Crystal record: B3PAsSb (Cm)

This crystal was modelled from Ga3PAsSb (Cm; itself made from GaP by substitution) by replacing Ga by B.

Method
The geometry is from PBEsol (our DFT code, 420 eV cutoff) under symmetry constraints. Single-point runs followed with the hybrid HSE06 (our DFT code). Values from the machine-learned potential PET-OMat-S follow a separate relaxation.

Computing times, on virtual CPUs of a shared Intel Xeon (Granite Rapids) server
Method | k-points | One run
PBEsol (our DFT code) | 7×5×7 | 38 s on 1 CPU
r2SCAN+D3(BJ) (GPAW) | 7×5×7 | not given
HSE06 (our DFT code) | 4×3×4 | 2.4 min on 1 CPU
PET-OMat-S | n/a | under 1 s on 1 CPU
One run is the wall time to compute the 6-atom cell from scratch, at fixed geometry with those k-points, plus any analysis of its bands, orbitals and charges, which differs between methods.

The HSE06 k-mesh misses a band edge, which was reached by a step of 0.08 eV along the PBEsol bands. The formation energy's elemental references include orthorhombic P. The hardness isn't simulated, but is estimated as 0.151 times the shear modulus, by Teter's empirical rule. In tests on known covalent crystals, that was typically within 20% of the measured hardness, and at times 50% off. It leaves out the hardening of real samples by alloying, dopants and other defects. In PBEsol, the conduction edge lies off the points of symmetry and was only roughly located, which at times puts the electron mass 10% or more off.

Structure
The crystal is monoclinic (Cm). Its primitive cell in extended XYZ format, in Å:
6
Lattice="0 3.4108 0 -2.0657 0 4.3806 3.5997 -1.7054 4.3734" pbc="T T T"
P 0.007 0 4.037
B -1.929 0 4.233
B 0.542 1.705 3.099
B 0.862 0 5.792
As 0.476 1.705 6.921
Sb -0.504 1.705 1.092

Stability
At 0 K, PBEsol finds no imaginary vibration at the zone centre.

Properties
Property | Method and value
Band gap (eV) | PBEsol gives 0.58, HSE06 gives 1.27
Formation energy (eV/atom) | PBEsol gives 0.016, PET-OMat-S gives 0.044
Volume per atom (Å³) | PBEsol gives 14.10, PET-OMat-S gives 14.48
Bulk modulus (GPa) | PBEsol gives 135, PET-OMat-S gives 123
Vickers hardness estimate (GPa) | PBEsol gives 18.1, PET-OMat-S gives 16.1
Harmonic-mean electron mass (m_e) | PBEsol gives 0.295

In PBEsol the gap is indirect; the valence edge is mainly B p.